AgNiMnO4 (Imma)

The starting structure is that of LiNiMnO4 (Imma), with Li replaced by Ag.

Method
VASP relaxed the atoms and the lattice in PBE+U, with PBE PAW potentials (O, Mn_pv, Ni_pv, Ag), a 520 eV cutoff, Gaussian smearing of 0.05 eV, U = 3.9 eV on Mn d, U = 6.2 eV on Ni d and 5×5×5 k-points along the computed cell's own vectors. r2SCAN was run once at that geometry, with no U, from the same starting spins. The spins are collinear and spin–orbit coupling is left out, so no moment has an orbital part. An atom's moment is the part within a sphere round it, so the atoms' moments needn't add up to the cell's. In a test, such moments on V to Ni lay typically 0.2 to 0.4 μB from measured ordered moments. In a test, a search of spin orders like the one below ended with antiparallel spins for three in four known antiferromagnets, and with parallel ones for seven in eight ferromagnets.

Computing times, on virtual CPUs of a shared Intel Xeon server
Method | k-points | Work | Runs | Total CPU time
PBE+U (VASP) | 5×5×5 | 1 cell of 14 atoms, relaxed | 12 | 7.5 h
r2SCAN (VASP) | 5×5×5 | 1 cell of 14 atoms, fixed geometry | 1 | 27 min
A total includes any relaxation, mostly from another method's geometry, and further runs for band edges, spin states, other properties or references, whose cells and meshes can differ.

In a metal, r2SCAN tends to overstate moments. The PBE+U formation energy is against the pure elements, each relaxed by the same method but with no U on Mn or Ni. It includes the fitted corrections of Wang et al. (2021) that the Materials Project uses: −0.687 eV for each O, −1.668 eV for each Mn and −2.541 eV for each Ni. In a test on known compounds, such values lay typically 0.05 eV per atom from measured enthalpies, and over 0.18 in one case of ten. It doesn't show whether the crystal is stable against other compounds.

Structure
The crystal is orthorhombic (Imma). Its 14-atom cell in fractional coordinates:
a, b, c = 6.131, 6.131, 6.131 Å; α, β, γ = 118.09°, 122.12°, 89.85°
O 0.7589 0.3076 0.0487
O 0.7542 0.7226 0.0316
O 0.1911 0.7226 0.4684
O 0.7589 0.7102 0.4513
O 0.2411 0.2898 0.5487
O 0.2458 0.2774 0.9684
O 0.8089 0.2774 0.5316
O 0.2411 0.6924 0.9513
Mn 0.5 0.5 0
Mn 0 0.5 0.5
Ni 0 0.5 0
Ni 0 0 0.5
Ag 0.6294 0.8794 0.75
Ag 0.3706 0.1206 0.25

Spin moments in μB, in the same order of atoms:
PBE+U: −0.12 −0.21 −0.21 −0.12 −0.12 −0.21 −0.21 −0.12 3.28 3.28 1.70 1.70 −0.30 −0.30
r2SCAN: −0.01 −0.11 −0.11 −0.01 −0.01 −0.11 −0.11 −0.01 3.01 3.01 1.37 1.37 −0.20 −0.20

Results
Property | Method and value
Net spin moment of the 14-atom cell | PBE+U gives 8.00 μB, r2SCAN gives 8.00 μB
Formation energy | PBE+U gives −1.235 eV/atom
Volume | PBE+U gives 11.60 Å³ per atom

In PBE+U the state given has parallel spins, and no gap or one of under 0.1 eV. Its spins started with sizes of 5 μB on Mn and 1 μB on Ni. The crystal was first relaxed from a start with parallel spins, and two other patterns of signs were then tried at that geometry. The first state is the one given. The nearest other had antiparallel spins that cancel, and lay 25 meV per atom of Mn or Ni above it. An order that wasn't tried may lie lower. The relaxation kept the symmetry of the atoms and their starting spins. Any distortions of under 0.02 Å were then averaged out.